Relaxed structures: TaSe2

In TaSe2, a fraction x of the Ta atoms was replaced by Nb. Every composition used one cell of 12 atoms with 4 of these sites, and the atoms and the lattice relaxed.

TaSe2 (P-3m1), relaxed in r2SCAN+D3(BJ) (our DFT code):
{"group": "P-3m1", "cell": {"a": 3.484, "c": 6.295}, "sites": [["Se", "2d", "1/3", "2/3", 0.2593], ["Ta", "1a", 0, 0, 0]]}

TaSe2 (P-3m1), relaxed in rVV10 (VASP):
{"group": "P-3m1", "cell": {"a": 3.54, "c": 6.356}, "sites": [["Se", "2d", "1/3", "2/3", 0.2629], ["Ta", "1a", 0, 0, 0]]}

TaSe2 (P-3m1), relaxed in LDA (our DFT code):
{"group": "P-3m1", "cell": {"a": 3.399, "c": 6.131}, "sites": [["Se", "2d", "1/3", "2/3", 0.2701], ["Ta", "1a", 0, 0, 0]]}

TaSe2 (P-3m1), relaxed in HSE06+D3(BJ) (our DFT code):
{"group": "P-3m1", "cell": {"a": 3.409, "c": 6.031}, "sites": [["Se", "2d", "1/3", "2/3", 0.7262], ["Ta", "1a", 0, 0, 0]]}

Ta3NbSe8 (P-3m1), relaxed in rVV10 (VASP):
{"group": "P-3m1", "cell": {"a": 7.076, "c": 6.349}, "sites": [["Nb", "1a", 0, 0, 0], ["Se", "2d", "1/3", "2/3", 0.7369], ["Se", "6i", 0.1673, 0.3347, 0.2638], ["Ta", "3e", 0, 0.5, 0]]}

Ta3NbSe8 (P-3m1), relaxed in LDA (our DFT code):
{"group": "P-3m1", "cell": {"a": 6.796, "c": 6.121}, "sites": [["Nb", "1a", 0, 0, 0], ["Se", "2d", "1/3", "2/3", 0.7296], ["Se", "6i", 0.1673, 0.3346, 0.2712], ["Ta", "3e", 0, 0.5, 0]]}

Ta3NbSe8 (P-3m1), relaxed in BEEF-vdW (VASP):
{"group": "P-3m1", "cell": {"a": 7.009, "c": 6.685}, "sites": [["Nb", "1a", 0, 0, 0], ["Se", "2d", "1/3", "2/3", 0.7513], ["Se", "6i", 0.1675, 0.3349, 0.2494], ["Ta", "3e", 0, 0.5, 0]]}

Ta3NbSe8 (P-3m1), relaxed in HSE06+D3(BJ) (our DFT code):
{"group": "P-3m1", "cell": {"a": 6.814, "c": 6.02}, "sites": [["Nb", "1a", 0, 0, 0], ["Se", "2d", "1/3", "2/3", 0.7257], ["Se", "6i", 0.1671, 0.3342, 0.2747], ["Ta", "3e", 0, 0.5, 0]]}

TaNb3Se8 (P-3m1), relaxed in r2SCAN+D3(BJ) (our DFT code):
{"group": "P-3m1", "cell": {"a": 6.969, "c": 6.262}, "sites": [["Nb", "3e", 0, 0.5, 0], ["Se", "2d", "1/3", "2/3", 0.737], ["Se", "6i", 0.1658, 0.3315, 0.2619], ["Ta", "1a", 0, 0, 0]]}

TaNb3Se8 (P-3m1), relaxed in rVV10 (VASP):
{"group": "P-3m1", "cell": {"a": 7.059, "c": 6.34}, "sites": [["Nb", "3e", 0, 0.5, 0], ["Se", "2d", "1/3", "2/3", 0.7341], ["Se", "6i", 0.166, 0.3321, 0.2651], ["Ta", "1a", 0, 0, 0]]}

TaNb3Se8 (P-3m1), relaxed in LDA (our DFT code):
{"group": "P-3m1", "cell": {"a": 6.793, "c": 6.097}, "sites": [["Nb", "3e", 0, 0.5, 0], ["Se", "2d", "1/3", "2/3", 0.2736], ["Se", "6i", 0.166, 0.3321, 0.7272], ["Ta", "1a", 0, 0, 0]]}

TaNb3Se8 (P-3m1), relaxed in BEEF-vdW (VASP):
{"group": "P-3m1", "cell": {"a": 6.987, "c": 6.625}, "sites": [["Nb", "3e", 0, 0.5, 0], ["Se", "2d", "1/3", "2/3", 0.7462], ["Se", "6i", 0.1659, 0.3318, 0.253], ["Ta", "1a", 0, 0, 0]]}

TaNb3Se8 (P-3m1), relaxed in HSE06+D3(BJ) (our DFT code):
{"group": "P-3m1", "cell": {"a": 6.794, "c": 6.011}, "sites": [["Nb", "3e", 0, 0.5, 0], ["Se", "2d", "1/3", "2/3", 0.7234], ["Se", "6i", 0.1663, 0.3325, 0.276], ["Ta", "1a", 0, 0, 0]]}

NbSe2 (P-3m1), relaxed in LDA (our DFT code):
{"group": "P-3m1", "cell": {"a": 3.396, "c": 6.084}, "sites": [["Nb", "1a", 0, 0, 0], ["Se", "2d", "1/3", "2/3", 0.2741]]}

NbSe2 (P-3m1), relaxed in BEEF-vdW (VASP):
{"group": "P-3m1", "cell": {"a": 3.489, "c": 6.598}, "sites": [["Nb", "1a", 0, 0, 0], ["Se", "2d", "1/3", "2/3", 0.7451]]}

NbSe2 (P-3m1), relaxed in HSE06+D3(BJ) (our DFT code):
{"group": "P-3m1", "cell": {"a": 3.393, "c": 6.003}, "sites": [["Nb", "1a", 0, 0, 0], ["Se", "2d", "1/3", "2/3", 0.2771]]}
